Relaxed structures: RbKCa2F6

A uniaxial stress strained RbKCa2F6 along [001]. Positive strain is tensile. The atoms and the rest of the lattice relaxed, so that the only stress is the imposed one.

RbKCa2F6 (Fm-3m), unstable to distortion according to a learned potential, relaxed in r2SCAN (VASP):
{"group": "Fm-3m", "cell": {"a": 8.886}, "sites": [["Ca", "8c", 0.25, 0.25, 0.25], ["F", "24d", 0, 0.25, 0.25], ["K", "4b", 0, 0, 0.5], ["Rb", "4a", 0, 0, 0]]}

RbKCa2F6 (Fm-3m), unstable to distortion according to a learned potential, relaxed in WC (SIESTA):
{"group": "Fm-3m", "cell": {"a": 8.814}, "sites": [["Ca", "8c", 0.25, 0.25, 0.25], ["F", "24d", 0, 0.25, 0.25], ["K", "4b", 0, 0, 0.5], ["Rb", "4a", 0, 0, 0]]}

RbKCa2F6 (Fm-3m), +1% uniaxial strain along [001], relaxed in r2SCAN (VASP):
{"group": "I4/mmm", "cell": {"a": 6.275, "c": 8.975}, "sites": [["Ca", "4d", 0, 0.5, 0.25], ["F", "4c", 0, 0.5, 0], ["F", "8f", 0.25, 0.25, 0.25], ["K", "2b", 0, 0, 0.5], ["Rb", "2a", 0, 0, 0]]}

RbKCa2F6 (Fm-3m), +1% uniaxial strain along [001], relaxed in PBE (GPAW):
{"group": "I4/mmm", "cell": {"a": 6.349, "c": 9.086}, "sites": [["Ca", "4d", 0, 0.5, 0.25], ["F", "4c", 0, 0.5, 0], ["F", "8f", 0.25, 0.25, 0.25], ["K", "2b", 0, 0, 0.5], ["Rb", "2a", 0, 0, 0]]}

RbKCa2F6 (Fm-3m), +1% uniaxial strain along [001], relaxed in WC (SIESTA):
{"group": "I4/mmm", "cell": {"a": 6.223, "c": 8.902}, "sites": [["Ca", "4d", 0, 0.5, 0.25], ["F", "4c", 0, 0.5, 0], ["F", "8f", 0.25, 0.25, 0.25], ["K", "2b", 0, 0, 0.5], ["Rb", "2a", 0, 0, 0]]}

RbKCa2F6 (Fm-3m), +2% uniaxial strain along [001], relaxed in r2SCAN (VASP):
{"group": "I4/mmm", "cell": {"a": 6.267, "c": 9.064}, "sites": [["Ca", "4d", 0, 0.5, 0.25], ["F", "4c", 0, 0.5, 0], ["F", "8f", 0.25, 0.25, 0.25], ["K", "2b", 0, 0, 0.5], ["Rb", "2a", 0, 0, 0]]}

RbKCa2F6 (Fm-3m), +2% uniaxial strain along [001], relaxed in PBE (GPAW):
{"group": "I4/mmm", "cell": {"a": 6.339, "c": 9.176}, "sites": [["Ca", "4d", 0, 0.5, 0.25], ["F", "4c", 0, 0.5, 0], ["F", "8f", 0.25, 0.25, 0.25], ["K", "2b", 0, 0, 0.5], ["Rb", "2a", 0, 0, 0]]}

RbKCa2F6 (Fm-3m), +2% uniaxial strain along [001], relaxed in WC (SIESTA):
{"group": "I4/mmm", "cell": {"a": 6.216, "c": 8.99}, "sites": [["Ca", "4d", 0, 0.5, 0.25], ["F", "4c", 0, 0.5, 0], ["F", "8f", 0.25, 0.25, 0.25], ["K", "2b", 0, 0, 0.5], ["Rb", "2a", 0, 0, 0]]}

RbKCa2F6 (Fm-3m), +3% uniaxial strain along [001], relaxed in r2SCAN (VASP):
{"group": "I4/mmm", "cell": {"a": 6.259, "c": 9.153}, "sites": [["Ca", "4d", 0, 0.5, 0.25], ["F", "4c", 0, 0.5, 0], ["F", "8f", 0.25, 0.25, 0.25], ["K", "2b", 0, 0, 0.5], ["Rb", "2a", 0, 0, 0]]}

RbKCa2F6 (Fm-3m), +3% uniaxial strain along [001], relaxed in PBE (GPAW):
{"group": "I4/mmm", "cell": {"a": 6.33, "c": 9.266}, "sites": [["Ca", "4d", 0, 0.5, 0.25], ["F", "4c", 0, 0.5, 0], ["F", "8f", 0.25, 0.25, 0.25], ["K", "2b", 0, 0, 0.5], ["Rb", "2a", 0, 0, 0]]}

RbKCa2F6 (Fm-3m), +3% uniaxial strain along [001], relaxed in WC (SIESTA):
{"group": "I4/mmm", "cell": {"a": 6.209, "c": 9.078}, "sites": [["Ca", "4d", 0, 0.5, 0.25], ["F", "4c", 0, 0.5, 0], ["F", "8f", 0.25, 0.25, 0.25], ["K", "2b", 0, 0, 0.5], ["Rb", "2a", 0, 0, 0]]}

RbKCa2F6 (Fm-3m), +3% uniaxial strain along [001], other dimensions held, relaxed in r2SCAN (VASP):
{"group": "I4/mmm", "cell": {"a": 6.284, "c": 9.153}, "sites": [["Ca", "4d", 0, 0.5, 0.25], ["F", "4c", 0, 0.5, 0], ["F", "8f", 0.25, 0.25, 0.25], ["K", "2b", 0, 0, 0.5], ["Rb", "2a", 0, 0, 0]]}

RbKCa2F6 (Fm-3m), +3% uniaxial strain along [001], other dimensions held, relaxed in PBE (GPAW):
{"group": "I4/mmm", "cell": {"a": 6.361, "c": 9.266}, "sites": [["Ca", "4d", 0, 0.5, 0.25], ["F", "4c", 0, 0.5, 0], ["F", "8f", 0.25, 0.25, 0.25], ["K", "2b", 0, 0, 0.5], ["Rb", "2a", 0, 0, 0]]}

RbKCa2F6 (Fm-3m), +3% uniaxial strain along [001], other dimensions held, relaxed in WC (SIESTA):
{"group": "I4/mmm", "cell": {"a": 6.232, "c": 9.078}, "sites": [["Ca", "4d", 0, 0.5, 0.25], ["F", "4c", 0, 0.5, 0], ["F", "8f", 0.25, 0.25, 0.25], ["K", "2b", 0, 0, 0.5], ["Rb", "2a", 0, 0, 0]]}
